Relaxed structures: HfNiSi2

In HfNiSi2, a fraction x of the Si atoms was replaced by Ge. Every composition used one cell of 16 atoms with 8 of these sites, and the atoms and the lattice relaxed.

HfNiSi2 (P21/m), relaxed in PBEsol (doubtful: the k-mesh, or the interpolation on it, may be too coarse):
{"group": "P2_1/m", "cell": {"a": 3.617, "b": 3.785, "c": 8.448, "beta": 102.35}, "sites": [["Hf", "2e", 0.0941, 0.25, 0.1886], ["Ni", "2e", 0.3297, 0.25, 0.6603], ["Si", "2e", 0.2527, 0.75, 0.5049], ["Si", "2e", 0.4613, 0.25, 0.9219]]}

HfNiSi2 (P21/m), relaxed in r2SCAN (doubtful: the k-mesh, or the interpolation on it, may be too coarse):
{"group": "P2_1/m", "cell": {"a": 3.639, "b": 3.779, "c": 8.484, "beta": 102.38}, "sites": [["Hf", "2e", 0.0933, 0.75, 0.1865], ["Ni", "2e", 0.3305, 0.75, 0.66], ["Si", "2e", 0.2516, 0.25, 0.5037], ["Si", "2e", 0.4603, 0.75, 0.9213]]}

HfNiSi2 (P21/m), relaxed in HSE06 (doubtful: the k-mesh, or the interpolation on it, may be too coarse):
{"group": "P2_1/m", "cell": {"a": 3.645, "b": 3.778, "c": 8.464, "beta": 102.41}, "sites": [["Hf", "2e", 0.0939, 0.75, 0.1883], ["Ni", "2e", 0.3304, 0.75, 0.6596], ["Si", "2e", 0.2514, 0.25, 0.5034], ["Si", "2e", 0.4604, 0.75, 0.9212]]}

Hf4Ni4Si5Ge3 (Cm), relaxed in r2SCAN (doubtful: the k-mesh, or the interpolation on it, may be too coarse):
{"group": "Cm", "cell": {"a": 7.328, "b": 7.69, "c": 8.594, "beta": 102.32}, "sites": [["Ge", "2a", 0.1055, 0.5, 0.9231], ["Ge", "2a", 0.2469, 0, 0.494], ["Ge", "2a", 0.2501, 0.5, 0.4935], ["Hf", "2a", 0.4195, 0, 0.1841], ["Hf", "2a", 0.4229, 0.5, 0.1845], ["Hf", "4b", 0.3292, 0.25, 0.8173], ["Ni", "2a", 0.0397, 0.5, 0.6578], ["Ni", "2a", 0.0413, 0, 0.6652], ["Ni", "4b", 0.2089, 0.25, 0.3362], ["Si", "2a", 0.1055, 0, 0.9225], ["Si", "4b", 0.0012, 0.2495, 0.5048], ["Si", "4b", 0.145, 0.2457, 0.0794]]}

Hf4Ni4Si5Ge3 (Cm), relaxed in HSE06 (doubtful: the k-mesh, or the interpolation on it, may be too coarse):
{"group": "Cm", "cell": {"a": 7.338, "b": 7.681, "c": 8.579, "beta": 102.34}, "sites": [["Ge", "2a", 0.1057, 0.5, 0.9233], ["Ge", "2a", 0.2469, 0, 0.4944], ["Ge", "2a", 0.2504, 0.5, 0.4941], ["Hf", "2a", 0.4203, 0, 0.1861], ["Hf", "2a", 0.4231, 0.5, 0.1866], ["Hf", "4b", 0.3287, 0.25, 0.8151], ["Ni", "2a", 0.0395, 0.5, 0.6575], ["Ni", "2a", 0.0415, 0, 0.6652], ["Ni", "4b", 0.2089, 0.2501, 0.3363], ["Si", "2a", 0.1056, 0, 0.9224], ["Si", "4b", 0.001, 0.2494, 0.5042], ["Si", "4b", 0.145, 0.2455, 0.0795]]}

HfNiSiGe (Pm), relaxed in PBEsol (doubtful: the k-mesh, or the interpolation on it, may be too coarse):
{"group": "Pm", "cell": {"a": 3.606, "b": 3.924, "c": 8.555, "beta": 102.15}, "sites": [["Ge", "1a", 0.463, 0, 0.9246], ["Ge", "1a", 0.7442, 0, 0.4882], ["Hf", "1a", 0.0953, 0, 0.1911], ["Hf", "1b", 0.9058, 0.5, 0.8109], ["Ni", "1a", 0.3299, 0, 0.6597], ["Ni", "1b", 0.668, 0.5, 0.3361], ["Si", "1b", 0.2548, 0.5, 0.5097], ["Si", "1b", 0.5392, 0.5, 0.0797]]}

HfNiSiGe (Pm), relaxed in r2SCAN (doubtful: the k-mesh, or the interpolation on it, may be too coarse):
{"group": "Pm", "cell": {"a": 3.671, "b": 3.87, "c": 8.614, "beta": 102.29}, "sites": [["Ge", "1a", 0.4619, 0, 0.9227], ["Ge", "1a", 0.7462, 0, 0.4927], ["Hf", "1a", 0.0936, 0, 0.1878], ["Hf", "1b", 0.9078, 0.5, 0.8148], ["Ni", "1a", 0.3287, 0, 0.6581], ["Ni", "1b", 0.6689, 0.5, 0.3371], ["Si", "1b", 0.2525, 0.5, 0.505], ["Si", "1b", 0.5403, 0.5, 0.0817]]}

HfNiSiGe (Pm), relaxed in HSE06 (doubtful: the k-mesh, or the interpolation on it, may be too coarse):
{"group": "Pm", "cell": {"a": 3.675, "b": 3.865, "c": 8.602, "beta": 102.33}, "sites": [["Ge", "1b", 0.461, 0.5, 0.9227], ["Ge", "1b", 0.7469, 0.5, 0.4932], ["Hf", "1a", 0.9062, 0, 0.8126], ["Hf", "1b", 0.0949, 0.5, 0.1898], ["Ni", "1a", 0.6681, 0, 0.3373], ["Ni", "1b", 0.3294, 0.5, 0.6579], ["Si", "1a", 0.2521, 0, 0.5045], ["Si", "1a", 0.5413, 0, 0.082]]}

Hf2Ni2SiGe3 (Pm), relaxed in PBEsol (doubtful: the k-mesh, or the interpolation on it, may be too coarse):
{"group": "Pm", "cell": {"a": 3.589, "b": 4.016, "c": 8.606, "beta": 102.03}, "sites": [["Ge", "1a", 0.2572, 0, 0.5141], ["Ge", "1b", 0.464, 0.5, 0.9269], ["Ge", "1b", 0.7417, 0.5, 0.4841], ["Hf", "1a", 0.9066, 0, 0.8134], ["Hf", "1b", 0.0952, 0.5, 0.1898], ["Ni", "1a", 0.6657, 0, 0.3305], ["Ni", "1b", 0.3315, 0.5, 0.6644], ["Si", "1a", 0.5381, 0, 0.0768]]}

Hf2Ni2SiGe3 (Pm), relaxed in r2SCAN (doubtful: the k-mesh, or the interpolation on it, may be too coarse):
{"group": "Pm", "cell": {"a": 3.644, "b": 3.976, "c": 8.669, "beta": 102.12}, "sites": [["Ge", "1a", 0.4632, 0, 0.9253], ["Ge", "1a", 0.7441, 0, 0.4877], ["Ge", "1b", 0.2549, 0.5, 0.5102], ["Hf", "1a", 0.0925, 0, 0.1856], ["Hf", "1b", 0.9093, 0.5, 0.8181], ["Ni", "1a", 0.332, 0, 0.6633], ["Ni", "1b", 0.6653, 0.5, 0.3312], ["Si", "1b", 0.5387, 0.5, 0.0786]]}

Hf2Ni2SiGe3 (Pm), relaxed in HSE06 (doubtful: the k-mesh, or the interpolation on it, may be too coarse):
{"group": "Pm", "cell": {"a": 3.645, "b": 3.975, "c": 8.658, "beta": 102.15}, "sites": [["Ge", "1a", 0.2551, 0, 0.5095], ["Ge", "1b", 0.462, 0.5, 0.9257], ["Ge", "1b", 0.7442, 0.5, 0.4885], ["Hf", "1a", 0.9073, 0, 0.8151], ["Hf", "1b", 0.0941, 0.5, 0.1881], ["Ni", "1a", 0.6658, 0, 0.3306], ["Ni", "1b", 0.3316, 0.5, 0.6638], ["Si", "1a", 0.5399, 0, 0.0786]]}

HfNiGe2 (P21/m), relaxed in PBEsol (doubtful: the k-mesh, or the interpolation on it, may be too coarse):
{"group": "P2_1/m", "cell": {"a": 3.579, "b": 4.118, "c": 8.602, "beta": 101.98}, "sites": [["Ge", "2e", 0.259, 0.75, 0.5182], ["Ge", "2e", 0.4613, 0.25, 0.9242], ["Hf", "2e", 0.0979, 0.25, 0.1957], ["Ni", "2e", 0.3313, 0.25, 0.6626]]}
